Relaxed structures: Zr3Mo3Bi2

In Zr3Mo3Bi2, every Mo atom was replaced by Mn or W. Each began in the structure of Zr3Mo3Bi2, and the atoms and the lattice relaxed within its symmetry.

Zr3Mn3Bi2 (R32), held on the lattice of Zr3Mo3Bi2, spin-polarized, relaxed in PBE:
{"group": "R32", "cell": {"a": 7.658, "c": 9.405}, "sites": [["Bi", "6c", 0, 0, 0.2748], ["Mn", "9e", 0, 0.7095, 0.5], ["Zr", "9d", 0, 0.2405, 0]]}
